Magnetic moments of CoZn2Sb2O8 (C2/c)

The starting structure is that of Mg2CoNb2O8 (C2/c), with Mg replaced by Zn, and Nb replaced by Sb.

VASP relaxed the atoms and the lattice in PBE+U, with PBE PAW potentials (O, Co, Zn, Sb), a 520 eV cutoff, Gaussian smearing of 0.05 eV, U = 3.32 eV on Co d and 4×4×4 k-points along the computed cell's own vectors. r2SCAN was run once at that geometry, with no U, from the same starting spins. The spins are collinear and spin–orbit coupling is left out, so no moment has an orbital part. An atom's moment is the part within a sphere round it, so the atoms' moments needn't add up to the cell's. In a test, such moments on V to Ni lay typically 0.2 to 0.4 μB from measured ordered moments. In a test, a search of spin orders like the one below ended with antiparallel spins for three in four known antiferromagnets, and with parallel ones for seven in eight ferromagnets.

Computing times, on virtual CPUs of a shared Intel Xeon server
Method | k-points | Work | Runs | Total CPU time
PBE+U (VASP) | 4×4×4 | 1 cell of 26 atoms, relaxed | 3 | 3.8 h
r2SCAN (VASP) | 4×4×4 | 1 cell of 26 atoms, fixed geometry | 1 | 2.8 h
A total includes any relaxation, mostly from another method's geometry, and further runs for band edges, spin states, other properties or references, whose cells and meshes can differ.

The PBE+U formation energy is against the pure elements, each relaxed by the same method but with no U on Co. It includes the fitted corrections of Wang et al. (2021) that the Materials Project uses: −0.687 eV for each O and −1.638 eV for each Co. In a test on known compounds, such values lay typically 0.05 eV per atom from measured enthalpies, and over 0.18 in one case of ten. It doesn't show whether the crystal is stable against other compounds.

The crystal is monoclinic (C2/c). Its 26-atom cell in POSCAR format:
CoZn2Sb2O8
1.0
9.5646 -2.9675 0.0054
9.5646 2.9675 0.0054
-0.0041 0 5.3599
O Co Zn Sb
16 2 4 4
Direct
0.1851 0.9451 0.9352
0.0549 0.8149 0.5648
0.8149 0.0549 0.0648
0.9451 0.1851 0.4352
0.4495 0.6721 0.4251
0.3279 0.5505 0.0749
0.5505 0.3279 0.5749
0.6721 0.4495 0.9251
0.2696 0.0789 0.5838
0.9211 0.7304 0.9162
0.8499 0.541 0.6546
0.459 0.1501 0.8454
0.1501 0.459 0.3454
0.541 0.8499 0.1546
0.0789 0.2696 0.0838
0.7304 0.9211 0.4162
0.6321 0.3679 0.25
0.3679 0.6321 0.75
0.4427 0.137 0.2154
0.863 0.5573 0.2846
0.5573 0.863 0.7846
0.137 0.4427 0.7154
0.2623 0.9636 0.2701
0.0364 0.7377 0.2299
0.7377 0.0364 0.7299
0.9636 0.2623 0.7701

Spin moments in μB, in the same order of atoms:
PBE+U: 0.02 0.02 0.02 0.02 0.06 0.06 0.06 0.06 0.01 0.01 0.01 0.01 0.01 0.01 0.01 0.01 2.73 2.73 0.00 0.00 0.00 0.00 0.01 0.01 0.01 0.01
r2SCAN: 0.03 0.03 0.03 0.03 0.08 0.08 0.08 0.08 0.01 0.01 0.01 0.01 0.01 0.01 0.01 0.01 2.72 2.72 0.00 0.00 0.00 0.00 0.01 0.01 0.01 0.01

Net spin moment of the 26-atom cell: PBE+U gives 6.00 μB, r2SCAN gives 6.07 μB
Formation energy: PBE+U gives −1.764 eV/atom
Volume: PBE+U gives 11.70 Å³ per atom

In PBE+U the state given has parallel spins, and a gap at the computed k-points. Its spins started with sizes of 4 μB on Co. The crystal was first relaxed from a start with parallel spins, and one other pattern of signs was then tried at that geometry. The first state is the one given. The other had antiparallel spins that cancel, and lay 2 meV per atom of Co above it. So small a difference leaves the true order open. The relaxation kept the symmetry of the atoms and their starting spins. Any distortions of under 0.02 Å were then averaged out.